Crystal record: Co4Pd4PtRu4 (I4/m)

Co4Pd4PtRu4 was modelled from Co4Pt5Ni4 (I4/m) by replacing 80% of the Pt by Pd in an ordered pattern, then replacing Ni by Ru.

Method
The geometry is from PBEsol (VASP, 500 eV cutoff) under symmetry constraints. Values from the machine-learned potential PET-OMat-S and r2SCAN (VASP) follow a separate relaxation.

Computing times, on virtual CPUs of a shared Intel Xeon server
Method | k-points | One run
PBEsol (VASP) | 8×8×8 | not given
r2SCAN (VASP) | 8×8×8 | not given
PET-OMat-S | n/a | under 1 s on 1 CPU
PBEsol+DMFT (w2dynamics) | 10×10×10 | 23 min on 16 CPUs
One run is the wall time to compute the 13-atom cell from scratch, at fixed geometry with those k-points, plus any analysis of its bands, orbitals and charges, which differs between methods. DMFT's k-points and times are for primitive cells, which can have fewer atoms, and one run covers its bands and all the iterations of its loop.

The density of states is a broadened average over interpolated bands, and can be 20% or more from the value at the Fermi level itself. The spins were started parallel, and another order may lie lower.

Structure
The crystal is tetragonal (I4/m). Its primitive cell in extended XYZ format, in Å:
13
Lattice="0 0 -3.7403 4.7588 -4.7588 -1.8701 -4.7588 -4.7588 1.8701" pbc="T T T"
Co -2.534 -3.227 -1.87
Co 2.534 -6.29 -1.87
Co 1.531 -2.225 -3.74
Co -1.531 -7.293 0
Ru 1.076 -4.058 -1.87
Ru -1.076 -5.46 -1.87
Ru 0.701 -5.835 -3.74
Ru -0.701 -3.683 0
Pt 0 0 0
Pd -0.388 -1.868 -1.87
Pd 0.388 -7.65 -1.87
Pd 2.891 -4.371 -3.74
Pd -2.891 -5.147 0

Stability
At 0 K, PET-OMat-S finds no imaginary vibration in a supercell of 26 atoms. In PBEsol it is unstable against its elements.

Properties
Property | PBEsol | PET-OMat-S | r2SCAN
Formation energy (eV/atom) | 0.148 | 0.139 | n/a
Spin moment per atom (μB) | 0.53 | n/a | 0.79
Volume per atom (Å³) | 13.03 | 13.64 | n/a
Bulk modulus (GPa) | n/a | 186 | n/a
Density of states within 0.4 eV of E_F (states/eV per atom) | 1.29 | n/a | 1.10

It has no band gap in PBEsol, and the states at the Fermi level are mainly Co d and Ru d. Dynamical mean-field theory (PBEsol+DMFT in w2dynamics; U = 7.3 eV and J = 0.88 eV on Co d; U = 5.1 eV and J = 0.7 eV on Pd d; U = 4.7 eV and J = 0.62 eV on Ru d) describes the paramagnet at 600 K. Such results depend on U and J. The paramagnet is a Fermi liquid. It has a mass enhancement of 2.1 and unscreened d moments of up to 1.0 μB.